Relaxed structures: Zr4Al2CN

One point defect at a time was put into Zr4Al2CN: N vacancy; Al interstitial. The perfect cell has 32 atoms. Its lattice was held, and the atoms relaxed.

A neutral N vacancy in Zr4Al2CN (P-3m1), 32-atom cell, relaxed in PBEsol (Quantum ESPRESSO):
{"group": "P-3m1", "cell": {"a": 6.525, "c": 14.335}, "sites": [["Al", "2d", "1/3", "2/3", 0.7482], ["Al", "6i", 0.1692, 0.3383, 0.2524], ["C", "1a", 0, 0, 0], ["C", "3e", 0, 0.5, 0], ["N", "3f", 0, 0.5, 0.5], ["Zr", "2d", "1/3", "2/3", 0.0874], ["Zr", "2d", "1/3", "2/3", 0.4154], ["Zr", "6i", 0.1664, 0.3329, 0.9116], ["Zr", "6i", 0.1719, 0.3437, 0.5876]]}

A neutral Al interstitial in Zr4Al2CN (P-3m1), 32-atom cell, relaxed in PBEsol (Quantum ESPRESSO):
{"group": "P3", "cell": {"a": 6.525, "c": 14.335}, "sites": [["Al", "1a", 0, 0, 0.7504], ["Al", "1b", "1/3", "2/3", 0.2546], ["Al", "1c", "2/3", "1/3", 0.2535], ["Al", "3d", 0.0023, 0.4982, 0.7503], ["Al", "3d", 0.2383, 0.0075, 0.2543], ["C", "1c", "2/3", "1/3", 0.002], ["C", "3d", 0.1646, 0.3347, 0.0003], ["N", "1c", "2/3", "1/3", 0.5053], ["N", "3d", 0.1655, 0.3368, 0.5054], ["Zr", "1a", 0, 0, 0.0842], ["Zr", "1a", 0, 0, 0.4235], ["Zr", "1b", "1/3", "2/3", 0.5894], ["Zr", "1b", "1/3", "2/3", 0.9146], ["Zr", "3d", 0.0003, 0.5069, 0.0932], ["Zr", "3d", 0.3351, 0.1682, 0.5908], ["Zr", "3d", 0.3356, 0.1686, 0.9135], ["Zr", "3d", 0.4932, 0.4927, 0.4135]]}
